Relaxed structures: CoAl

In CoAl, every Co atom was replaced by Cu, Rh or Ag. Each began in the structure of CoAl, and the atoms and the lattice relaxed within its symmetry.

CoAl (P3m1), spin-polarized, relaxed in PBEsol (VASP):
{"group": "P3m1", "cell": {"a": 2.68, "c": 8.025}, "sites": [["Al", "1a", 0, 0, 0.0233], ["Al", "1c", "2/3", "1/3", 0.7267], ["Co", "1a", 0, 0, 0.4903], ["Co", "1b", "1/3", "2/3", 0.2597]]}

CuAl (P3m1), relaxed in PBEsol (VASP):
{"group": "P3m1", "cell": {"a": 2.746, "c": 8.279}, "sites": [["Al", "1a", 0, 0, 0.0163], ["Al", "1c", "2/3", "1/3", 0.7341], ["Cu", "1a", 0, 0, 0.4937], ["Cu", "1b", "1/3", "2/3", 0.2559]]}

RhAl (P3m1), relaxed in PBEsol (VASP):
{"group": "P3m1", "cell": {"a": 2.806, "c": 8.355}, "sites": [["Al", "1a", 0, 0, 0.0144], ["Al", "1c", "2/3", "1/3", 0.7356], ["Rh", "1a", 0, 0, 0.5103], ["Rh", "1b", "1/3", "2/3", 0.2397]]}

AgAl (P3m1), relaxed in PBEsol (VASP):
{"group": "P3m1", "cell": {"a": 2.925, "c": 8.813}, "sites": [["Ag", "1a", 0, 0, 0.508], ["Ag", "1b", "1/3", "2/3", 0.2418], ["Al", "1a", 0, 0, 0], ["Al", "1c", "2/3", "1/3", 0.7502]]}

AgAl (P3m1), held on the lattice of CoAl, relaxed in PBEsol (VASP):
{"group": "P3m1", "cell": {"a": 2.68, "c": 8.025}, "sites": [["Ag", "1a", 0, 0, 0.5101], ["Ag", "1b", "1/3", "2/3", 0.24], ["Al", "1a", 0, 0, 0.9966], ["Al", "1c", "2/3", "1/3", 0.7532]]}
